Relaxed structures: Nb2WCN2

In Nb2WCN2, one Nb atom in 10 (next to 2 C and 4 N) was replaced by Sb, Ta or Bi. All runs used one cell of 30 atoms, in which the atoms and the lattice relaxed.

Sb substituting for Nb (next to 2 C and 4 N) in Nb2WCN2 (Amm2), 1 in 10, relaxed in PBEsol:
30
Lattice="-5.7508 2.9421 0 2.8747 5.8827 0 -2.8754 1.471 -7.6385" pbc="T T T"
C -5.747 5.882 -6.819
C -2.876 5.883 -6.815
C -5.756 8.827 -6.819
C -2.776 2.948 -6.705
C -2.976 8.818 -6.705
Nb -7.189 4.413 -5.906
Nb -4.314 4.432 -5.917
Nb -1.43 4.408 -5.921
Nb -1.437 7.335 -5.917
Nb -4.321 7.358 -5.921
N -5.756 4.417 -4.183
N -2.876 4.418 -4.193
N 0 4.412 -4.192
N -2.875 7.349 -4.193
N 0.004 7.35 -4.183
W -4.313 2.942 -3.396
W -1.435 2.922 -3.362
W -4.299 5.906 -3.393
W -1.453 5.861 -3.393
W -4.317 8.845 -3.362
N -5.639 2.894 -1.829
N -2.988 2.99 -1.829
N 0.125 3.007 -1.821
N -0.126 5.818 -1.821
N -2.876 5.883 -1.77
Nb -4.293 4.424 -0.901
Nb -1.442 4.395 -0.877
Nb 1.441 4.43 -0.877
Nb -1.458 7.343 -0.901
Sb -1.438 1.471 -0.655

Ta substituting for Nb (next to 2 C and 4 N) in Nb2WCN2 (Amm2), 1 in 10, relaxed in PBEsol:
30
Lattice="-5.699 2.9349 0 2.8495 5.8697 0 -2.8495 1.4674 -7.6031" pbc="T T T"
C -5.7 2.935 -6.783
C -2.848 2.935 -6.783
C -5.698 5.87 -6.775
C -2.849 5.87 -6.774
C -5.7 8.805 -6.775
Nb -7.124 4.402 -5.903
Nb -4.274 4.404 -5.901
Nb -1.425 4.401 -5.9
Nb -4.274 7.338 -5.9
Nb -1.425 7.336 -5.901
N -2.85 1.468 -4.163
N -5.698 4.401 -4.163
N -2.85 4.402 -4.161
N 0 4.402 -4.16
N -2.849 7.338 -4.161
W -4.274 2.935 -3.355
W -1.425 2.933 -3.358
W -4.275 5.868 -3.356
W -1.424 5.871 -3.356
W -4.274 8.806 -3.358
N -0.006 2.926 -1.75
N -2.849 5.87 -1.756
N 0.006 5.879 -1.75
N -5.706 2.943 -1.75
N -2.843 2.926 -1.75
Ta -1.425 1.467 -0.857
Nb -4.269 4.401 -0.862
Nb -1.423 4.405 -0.86
Nb 1.423 4.4 -0.86
Nb -1.43 7.338 -0.862

Bi substituting for Nb (next to 2 C and 4 N) in Nb2WCN2 (Amm2), 1 in 10, relaxed in PBEsol:
30
Lattice="-5.7657 2.9529 0 2.8817 5.9037 0 -2.8829 1.4765 -7.6702" pbc="T T T"
C -5.763 5.903 -6.85
C -2.884 5.905 -6.845
C -5.77 8.859 -6.85
C -2.771 2.962 -6.666
C -2.996 8.847 -6.666
Nb -7.207 4.429 -5.919
Nb -4.326 4.448 -5.93
Nb -1.433 4.427 -5.944
Nb -4.334 7.383 -5.944
Nb -1.441 7.361 -5.93
N -5.773 4.436 -4.196
N -2.885 4.44 -4.212
N -0.001 4.428 -4.217
N -2.882 7.369 -4.212
N 0.006 7.373 -4.196
W -1.439 2.945 -3.389
W -4.324 2.953 -3.413
W -4.306 5.93 -3.412
W -1.461 5.879 -3.412
W -4.328 8.864 -3.389
N -3.011 3.024 -1.856
N -2.756 8.785 -1.856
N 0.144 3.035 -1.845
N -0.145 5.821 -1.845
N -2.884 5.905 -1.78
Nb -4.296 4.443 -0.906
Nb -1.449 4.423 -0.883
Nb 1.447 4.434 -0.883
Nb -1.471 7.366 -0.906
Bi -1.442 1.476 -0.701
